Crystal record: HfPt2SSe5 (Cm)

The starting structure is that of PtSe2 (P-3m1), with 1/6 of the Se replaced by S and 1/3 of the Pt replaced by Hf in one ordered arrangement.

Method
We optimised the atoms and lattice with plane-wave PBE+D3(BJ) in VASP, keeping the symmetry. We then ran the hybrid HSE06@PBE (GPAW) on the result. For comparison we relaxed it with the machine-learned potential PET-OMat-S+D3(BJ).

Computing times, on virtual CPUs of a shared server
Method | k-points | One run
PBE+D3(BJ) (VASP) | 7×5×7 | not given
HSE06@PBE (GPAW) | 4×3×4 | 10 min on 4 CPUs
PET-OMat-S+D3(BJ) | n/a | under 1 s on 1 CPU
One run is the wall time to compute the 9-atom cell from scratch, at fixed geometry with those k-points, plus any analysis of its bands, orbitals and charges, which differs between methods.

The HSE06@PBE k-mesh misses a band edge, which was reached by a step of 0.08 eV along the PBE+D3(BJ) bands. Spin-orbit coupling is left out of the properties listed below, though the crystal holds Pt. The formation energy's elemental references include the S8 molecule.

Structure
The crystal is monoclinic (Cm). Its primitive cell in JSON:
{"lattice_angstrom": [[0.0, 3.7032, 0.0], [0.086, 0.0, 5.6321], [9.2317, -1.8516, 0.1425]], "species": ["S", "Se", "Se", "Se", "Se", "Se", "Hf", "Pt", "Pt"], "fractional": [[0.8907, 0.7166, 0.7815], [0.4497, 0.2827, 0.8993], [0.2185, 0.75, 0.4369], [0.7775, 0.2571, 0.5549], [0.5539, 0.7662, 0.1079], [0.105, 0.2392, 0.21], [0.3467, 0.9838, 0.6933], [0.9925, 0.9984, 0.985], [0.6656, 0.006, 0.3311]]}

Properties
Property | PBE+D3(BJ) | HSE06@PBE | PET-OMat-S+D3(BJ)
Band gap (eV) | 0.16 | 0.54 | n/a
Formation energy (eV/atom) | −0.694 | n/a | −0.704
Volume per atom (Å³) | 21.39 | n/a | 21.37
Bulk modulus (GPa) | n/a | n/a | 43

Stability
At 0 K, PET-OMat-S+D3(BJ) finds no imaginary vibration in a supercell of 72 atoms.